Relaxed structures: MgZnO2

Hydrostatic pressure was applied to MgZnO2. The atoms and the lattice relaxed at each pressure.

MgZnO2 (P-4m2), at 4 GPa, relaxed in PBEsol (VASP):
{"group": "P-4m2", "cell": {"a": 3.227, "c": 4.423}, "sites": [["Mg", "1a", 0, 0, 0], ["O", "2g", 0, 0.5, 0.7532], ["Zn", "1c", 0.5, 0.5, 0.5]]}

MgZnO2 (P-4m2), at 8 GPa, relaxed in PBEsol (VASP):
{"group": "P-4m2", "cell": {"a": 3.207, "c": 4.364}, "sites": [["Mg", "1a", 0, 0, 0], ["O", "2g", 0, 0.5, 0.7535], ["Zn", "1c", 0.5, 0.5, 0.5]]}

MgZnO2 (P-4m2), at 12 GPa, relaxed in PBEsol (VASP):
{"group": "P-4m2", "cell": {"a": 3.2, "c": 4.282}, "sites": [["Mg", "1a", 0, 0, 0], ["O", "2g", 0, 0.5, 0.7538], ["Zn", "1c", 0.5, 0.5, 0.5]]}
